Relaxed structures: Mn2Ge

In Mn2Ge, a fraction x of the Mn atoms was replaced by Ti. Every composition used one cell of 12 atoms with 8 of these sites, and the atoms and the lattice relaxed.

Ti5Mn3Ge4 (C2/m), spin-polarized, relaxed in r2SCAN (doubtful):
{"group": "C2/m", "cell": {"a": 5.151, "b": 13.777, "c": 5.152, "beta": 93.16}, "sites": [["Ge", "8j", 0.244, 0.3653, 0.254], ["Mn", "2b", 0, 0.5, 0], ["Mn", "2c", 0, 0, 0.5], ["Mn", "2d", 0, 0.5, 0.5], ["Ti", "2a", 0, 0, 0], ["Ti", "8j", 0.2466, 0.1751, 0.2496]]}

Ti7MnGe4 (C2/m), relaxed in r2SCAN:
{"group": "C2/m", "cell": {"a": 5.13, "b": 14.157, "c": 5.134, "beta": 94.11}, "sites": [["Ge", "8j", 0.2402, 0.1358, 0.7414], ["Mn", "2c", 0, 0, 0.5], ["Ti", "2a", 0, 0, 0], ["Ti", "2b", 0, 0.5, 0], ["Ti", "2d", 0, 0.5, 0.5], ["Ti", "8j", 0.2446, 0.3213, 0.7551]]}

Ti2Ge (Fmmm), relaxed in PBEsol:
{"group": "Fmmm", "cell": {"a": 5.135, "b": 5.136, "c": 14.302}, "sites": [["Ge", "8i", 0, 0, 0.3615], ["Ti", "8e", 0.25, 0.25, 0], ["Ti", "8i", 0, 0, 0.1791]]}

Ti2Ge (started in Fmmm), relaxed in r2SCAN:
{"group": "I4/mmm", "cell": {"a": 3.675, "c": 14.355}, "sites": [["Ge", "4e", 0, 0, 0.3614], ["Ti", "4c", 0, 0.5, 0], ["Ti", "4e", 0, 0, 0.1781]]}

Ti2Ge (started in Fmmm), relaxed in HSE06:
{"group": "I4/mmm", "cell": {"a": 3.664, "c": 14.322}, "sites": [["Ge", "4e", 0, 0, 0.3617], ["Ti", "4c", 0, 0.5, 0], ["Ti", "4e", 0, 0, 0.1785]]}
